Relaxed structures: CaLaPt4

In CaLaPt4, a fraction x of the Ca atoms was replaced by Sr. Every composition used one cell of 12 atoms with 2 of these sites, and the atoms and the lattice relaxed.

CaLaPt4 (C2/m), relaxed in r2SCAN (our DFT code):
{"group": "C2/m", "cell": {"a": 8.772, "b": 8.039, "c": 4.372, "beta": 119.8}, "sites": [["Ca", "2d", 0, 0.5, 0.5], ["La", "2c", 0, 0, 0.5], ["Pt", "8j", 0.166, 0.2533, 0.1664]]}

CaLaPt4 (C2/m), relaxed in PBEsol (our DFT code):
{"group": "C2/m", "cell": {"a": 8.719, "b": 7.918, "c": 4.346, "beta": 119.82}, "sites": [["Ca", "2d", 0, 0.5, 0.5], ["La", "2c", 0, 0, 0.5], ["Pt", "8j", 0.1661, 0.2537, 0.1664]]}

CaLaPt4 (C2/m), relaxed in SG4 (VASP):
{"group": "C2/m", "cell": {"a": 8.713, "b": 7.903, "c": 4.345, "beta": 119.85}, "sites": [["Ca", "2d", 0, 0.5, 0.5], ["La", "2c", 0, 0, 0.5], ["Pt", "8j", 0.1662, 0.2536, 0.1664]]}

CaLaPt4 (C2/m), relaxed in r2SCAN+SOC (our DFT code):
{"group": "C2/m", "cell": {"a": 8.748, "b": 8.085, "c": 4.364, "beta": 119.91}, "sites": [["Ca", "2d", 0, 0.5, 0.5], ["La", "2c", 0, 0, 0.5], ["Pt", "8j", 0.1663, 0.2533, 0.1664]]}

CaLaPt4 (C2/m), relaxed in HSE06 (our DFT code):
{"group": "C2/m", "cell": {"a": 8.792, "b": 8.061, "c": 4.338, "beta": 119.46}, "sites": [["Ca", "2d", 0, 0.5, 0.5], ["La", "2c", 0, 0, 0.5], ["Pt", "8j", 0.1647, 0.2521, 0.1651]]}

CaLaPt4 (C2/m), relaxed in HISS (our DFT code):
{"group": "C2/m", "cell": {"a": 8.773, "b": 8.083, "c": 4.333, "beta": 119.47}, "sites": [["Ca", "2d", 0, 0.5, 0.5], ["La", "2c", 0, 0, 0.5], ["Pt", "8j", 0.1648, 0.252, 0.1652]]}

CaLaPt4 (C2/m), relaxed in vdW-DF2 (SIESTA):
{"group": "C2/m", "cell": {"a": 9.161, "b": 8.198, "c": 4.477, "beta": 119.16}, "sites": [["Ca", "2a", 0, 0, 0], ["La", "2b", 0, 0.5, 0], ["Pt", "8j", 0.1637, 0.2462, 0.664]]}

SrCaLa2Pt8 (C2/m), relaxed in PBEsol (our DFT code):
{"group": "C2/m", "cell": {"a": 8.746, "b": 8.065, "c": 8.703, "beta": 119.86}, "sites": [["Ca", "2c", 0, 0, 0.5], ["La", "2b", 0, 0.5, 0], ["La", "2d", 0, 0.5, 0.5], ["Pt", "8j", 0.1659, 0.2476, 0.8321], ["Pt", "8j", 0.166, 0.2523, 0.3338], ["Sr", "2a", 0, 0, 0]]}

SrCaLa2Pt8 (C2/m), relaxed in SG4 (VASP):
{"group": "C2/m", "cell": {"a": 8.738, "b": 8.058, "c": 8.697, "beta": 119.86}, "sites": [["Ca", "2c", 0, 0, 0.5], ["La", "2b", 0, 0.5, 0], ["La", "2d", 0, 0.5, 0.5], ["Pt", "8j", 0.1659, 0.2476, 0.8321], ["Pt", "8j", 0.1661, 0.2524, 0.3339], ["Sr", "2a", 0, 0, 0]]}

SrCaLa2Pt8 (C2/m), relaxed in r2SCAN+SOC (our DFT code):
{"group": "C2/m", "cell": {"a": 8.78, "b": 8.233, "c": 8.729, "beta": 119.85}, "sites": [["Ca", "2c", 0, 0, 0.5], ["La", "2b", 0, 0.5, 0], ["La", "2d", 0, 0.5, 0.5], ["Pt", "8j", 0.1658, 0.2479, 0.832], ["Pt", "8j", 0.166, 0.2524, 0.3338], ["Sr", "2a", 0, 0, 0]]}

SrCaLa2Pt8 (C2/m), relaxed in HSE06 (our DFT code):
{"group": "C2/m", "cell": {"a": 8.844, "b": 8.188, "c": 8.674, "beta": 119.4}, "sites": [["Ca", "2c", 0, 0, 0.5], ["La", "2b", 0, 0.5, 0], ["La", "2d", 0, 0.5, 0.5], ["Pt", "8j", 0.1641, 0.2538, 0.3329], ["Pt", "8j", 0.1643, 0.2493, 0.8311], ["Sr", "2a", 0, 0, 0]]}

SrCaLa2Pt8 (C2/m), relaxed in HISS (our DFT code):
{"group": "C2/m", "cell": {"a": 8.825, "b": 8.204, "c": 8.663, "beta": 119.42}, "sites": [["Ca", "2c", 0, 0, 0.5], ["La", "2b", 0, 0.5, 0], ["La", "2d", 0, 0.5, 0.5], ["Pt", "8j", 0.1643, 0.2536, 0.333], ["Pt", "8j", 0.1643, 0.2493, 0.8312], ["Sr", "2a", 0, 0, 0]]}

SrCaLa2Pt8 (C2/m), relaxed in vdW-DF2 (SIESTA):
{"group": "C2/m", "cell": {"a": 9.188, "b": 8.359, "c": 9.02, "beta": 119.62}, "sites": [["Ca", "2c", 0, 0, 0.5], ["La", "2b", 0, 0.5, 0], ["La", "2d", 0, 0.5, 0.5], ["Pt", "8j", 0.1637, 0.253, 0.3332], ["Pt", "8j", 0.165, 0.248, 0.8304], ["Sr", "2a", 0, 0, 0]]}

SrLaPt4 (C2/m), relaxed in r2SCAN (our DFT code):
{"group": "C2/m", "cell": {"a": 8.867, "b": 8.319, "c": 4.349, "beta": 119.35}, "sites": [["La", "2c", 0, 0, 0.5], ["Pt", "8j", 0.1642, 0.2463, 0.1643], ["Sr", "2d", 0, 0.5, 0.5]]}

SrLaPt4 (C2/m), relaxed in PBEsol (our DFT code):
{"group": "C2/m", "cell": {"a": 8.782, "b": 8.204, "c": 4.338, "beta": 119.56}, "sites": [["La", "2c", 0, 0, 0.5], ["Pt", "8j", 0.1651, 0.2469, 0.1652], ["Sr", "2d", 0, 0.5, 0.5]]}

SrLaPt4 (C2/m), relaxed in SG4 (VASP):
{"group": "C2/m", "cell": {"a": 8.773, "b": 8.2, "c": 4.335, "beta": 119.57}, "sites": [["La", "2c", 0, 0, 0.5], ["Pt", "8j", 0.1651, 0.2468, 0.1653], ["Sr", "2d", 0, 0.5, 0.5]]}

SrLaPt4 (C2/m), relaxed in HISS (our DFT code):
{"group": "C2/m", "cell": {"a": 8.867, "b": 8.319, "c": 4.326, "beta": 119.17}, "sites": [["La", "2c", 0, 0, 0.5], ["Pt", "8j", 0.1637, 0.2455, 0.1638], ["Sr", "2d", 0, 0.5, 0.5]]}

SrLaPt4 (started in C2/m), relaxed in vdW-DF2 (SIESTA):
{"group": "Immm", "cell": {"a": 4.52, "b": 8.02, "c": 8.494}, "sites": [["La", "2c", 0, 0, 0.5], ["Pt", "8l", 0, 0.3358, 0.2461], ["Sr", "2a", 0, 0, 0]]}
